LiCu3O2 (R-3m)

LiCu3O2 was derived from AgCu3O2 (R-3m; itself made from Cu2O by substitution) by replacing Ag by Li.

VASP relaxed the cell in PBEsol, with PBE PAW potentials (Li_sv, O, Cu), a 520 eV cutoff, Gaussian smearing of 0.02 eV. That geometry also served for G0W0@LDA (ABINIT) and r2SCAN+D3(BJ) (GPAW). A copy was also relaxed with PBE+U (Quantum ESPRESSO; U = 6 eV on Cu 3d with atomic projectors).

Computing times, on virtual CPUs of a shared server
Method | k-points | One run
PBEsol (VASP) | 6×6×6 | not given
PBE+U (Quantum ESPRESSO) | 6×6×6 | 92 s on 2 CPUs
r2SCAN+D3(BJ) (GPAW) | 6×6×6 | not given
G0W0@LDA (ABINIT) | 3×3×3 | not given
One run is the wall time to compute the 6-atom cell from scratch, at fixed geometry with those k-points, plus any analysis of its bands, orbitals and charges, which differs between methods.

The cell's proportions changed by 33% as it relaxed. The G0W0@LDA gap is rough, as its k-mesh is coarse. In PBEsol, the conduction edge lies off the points of symmetry and was only roughly located, which at times puts the electron mass 10% or more off.

The crystal is trigonal (R-3m). Its primitive cell in JSON:
{"lattice_angstrom": [[2.9639, 1.7112, 2.4521], [-2.9639, 1.7112, 2.4521], [0.0, -3.4224, 2.4521]], "species": ["O", "O", "Cu", "Cu", "Cu", "Li"], "fractional": [[0.2536, 0.2536, 0.2536], [0.7464, 0.7464, 0.7464], [0.0, 0.0, 0.5], [0.5, 0.0, 0.0], [0.0, 0.5, 0.0], [0.5, 0.5, 0.5]]}

Property | Method and value
Band gap (eV) | PBEsol gives 1.23, G0W0@LDA gives 2.20, PBE+U gives 1.47, r2SCAN+D3(BJ) gives 1.48
Formation energy (eV/atom) | PBEsol gives −0.764
Volume per atom (Å³) | PBEsol gives 12.44, PBE+U gives 13.47
Bulk modulus (GPa) | PBEsol gives 96
Harmonic-mean electron mass (m_e) | PBEsol gives 1.094
Harmonic-mean hole mass (m_e) | PBEsol gives 0.48

In PBEsol the gap is nearly direct; the valence edge is mainly Cu d; the conduction edge is mainly Cu d. In ABINIT, PBEsol gives a harmonic-mean electron mass of 1.001 m_e.

At 0 K, PBEsol finds no imaginary vibration at the zone centre.